Relaxed structures: VWCN

A uniaxial stress strained VWCN along [0001]. Positive strain is tensile. The atoms and the rest of the lattice relaxed, so that the only stress is the imposed one.

VWCN (R3m), relaxed in r2SCAN (VASP):
{"group": "R3m", "cell": {"a": 3.028, "c": 14.819}, "sites": [["C", "3a", 0, 0, 0.9938], ["N", "3a", 0, 0, 0.4973], ["V", "3a", 0, 0, 0.2651], ["W", "3a", 0, 0, 0.7438]]}

VWCN (R3m), relaxed in PW91 (VASP):
{"group": "R3m", "cell": {"a": 3.041, "c": 14.913}, "sites": [["C", "3a", 0, 0, 0.0062], ["N", "3a", 0, 0, 0.5031], ["V", "3a", 0, 0, 0.7349], ["W", "3a", 0, 0, 0.2559]]}

VWCN (R3m), -2% uniaxial strain along [0001], relaxed in r2SCAN (VASP):
{"group": "R3m", "cell": {"a": 3.043, "c": 14.522}, "sites": [["C", "3a", 0, 0, 0.994], ["N", "3a", 0, 0, 0.4981], ["V", "3a", 0, 0, 0.2642], ["W", "3a", 0, 0, 0.7436]]}

VWCN (R3m), -2% uniaxial strain along [0001], relaxed in PBEsol (GPAW):
{"group": "R3m", "cell": {"a": 3.028, "c": 14.42}, "sites": [["C", "3a", 0, 0, 0.0058], ["N", "3a", 0, 0, 0.5015], ["V", "3a", 0, 0, 0.7368], ["W", "3a", 0, 0, 0.256]]}

VWCN (R3m), -2% uniaxial strain along [0001], relaxed in PW91 (VASP):
{"group": "R3m", "cell": {"a": 3.056, "c": 14.615}, "sites": [["C", "3a", 0, 0, 0.006], ["N", "3a", 0, 0, 0.5021], ["V", "3a", 0, 0, 0.7359], ["W", "3a", 0, 0, 0.256]]}

VWCN (R3m), -1% uniaxial strain along [0001], relaxed in r2SCAN (VASP):
{"group": "R3m", "cell": {"a": 3.036, "c": 14.67}, "sites": [["C", "3a", 0, 0, 0.0061], ["N", "3a", 0, 0, 0.5023], ["V", "3a", 0, 0, 0.7353], ["W", "3a", 0, 0, 0.2563]]}

VWCN (R3m), -1% uniaxial strain along [0001], relaxed in PBEsol (GPAW):
{"group": "R3m", "cell": {"a": 3.02, "c": 14.567}, "sites": [["C", "3a", 0, 0, 0.9941], ["N", "3a", 0, 0, 0.4981], ["V", "3a", 0, 0, 0.2637], ["W", "3a", 0, 0, 0.7441]]}

VWCN (R3m), -1% uniaxial strain along [0001], relaxed in PW91 (VASP):
{"group": "R3m", "cell": {"a": 3.048, "c": 14.764}, "sites": [["C", "3a", 0, 0, 0.0061], ["N", "3a", 0, 0, 0.5026], ["V", "3a", 0, 0, 0.7354], ["W", "3a", 0, 0, 0.2559]]}

VWCN (R3m), +1% uniaxial strain along [0001], relaxed in r2SCAN (VASP):
{"group": "R3m", "cell": {"a": 3.021, "c": 14.966}, "sites": [["C", "3a", 0, 0, 0.0063], ["N", "3a", 0, 0, 0.5032], ["V", "3a", 0, 0, 0.7344], ["W", "3a", 0, 0, 0.2561]]}

VWCN (R3m), +1% uniaxial strain along [0001], relaxed in PBEsol (GPAW):
{"group": "R3m", "cell": {"a": 3.006, "c": 14.862}, "sites": [["C", "3a", 0, 0, 0.994], ["N", "3a", 0, 0, 0.4971], ["V", "3a", 0, 0, 0.2648], ["W", "3a", 0, 0, 0.7442]]}

VWCN (R3m), +1% uniaxial strain along [0001], relaxed in PW91 (VASP):
{"group": "R3m", "cell": {"a": 3.034, "c": 15.062}, "sites": [["C", "3a", 0, 0, 0.0062], ["N", "3a", 0, 0, 0.5036], ["V", "3a", 0, 0, 0.7344], ["W", "3a", 0, 0, 0.2558]]}

VWCN (R3m), +2% uniaxial strain along [0001], relaxed in r2SCAN (VASP):
{"group": "R3m", "cell": {"a": 3.015, "c": 15.115}, "sites": [["C", "3a", 0, 0, 0.0063], ["N", "3a", 0, 0, 0.5038], ["V", "3a", 0, 0, 0.734], ["W", "3a", 0, 0, 0.256]]}

VWCN (R3m), +2% uniaxial strain along [0001], relaxed in PBEsol (GPAW):
{"group": "R3m", "cell": {"a": 2.999, "c": 15.009}, "sites": [["C", "3a", 0, 0, 0.994], ["N", "3a", 0, 0, 0.4966], ["V", "3a", 0, 0, 0.2652], ["W", "3a", 0, 0, 0.7442]]}

VWCN (R3m), +2% uniaxial strain along [0001], relaxed in PW91 (VASP):
{"group": "R3m", "cell": {"a": 3.028, "c": 15.211}, "sites": [["C", "3a", 0, 0, 0.0062], ["N", "3a", 0, 0, 0.5042], ["V", "3a", 0, 0, 0.7339], ["W", "3a", 0, 0, 0.2557]]}

VWCN (R3m), +2% uniaxial strain along [0001], other dimensions held, relaxed in r2SCAN (VASP):
{"group": "R3m", "cell": {"a": 3.028, "c": 15.115}, "sites": [["C", "3a", 0, 0, 0.9939], ["N", "3a", 0, 0, 0.4959], ["V", "3a", 0, 0, 0.2662], ["W", "3a", 0, 0, 0.744]]}

VWCN (R3m), +2% uniaxial strain along [0001], other dimensions held, relaxed in PBEsol (GPAW):
{"group": "R3m", "cell": {"a": 3.013, "c": 15.009}, "sites": [["C", "3a", 0, 0, 0.9941], ["N", "3a", 0, 0, 0.4962], ["V", "3a", 0, 0, 0.2655], ["W", "3a", 0, 0, 0.7442]]}

VWCN (R3m), +2% uniaxial strain along [0001], other dimensions held, relaxed in PW91 (VASP):
{"group": "R3m", "cell": {"a": 3.041, "c": 15.211}, "sites": [["C", "3a", 0, 0, 0.994], ["N", "3a", 0, 0, 0.4955], ["V", "3a", 0, 0, 0.2663], ["W", "3a", 0, 0, 0.7442]]}
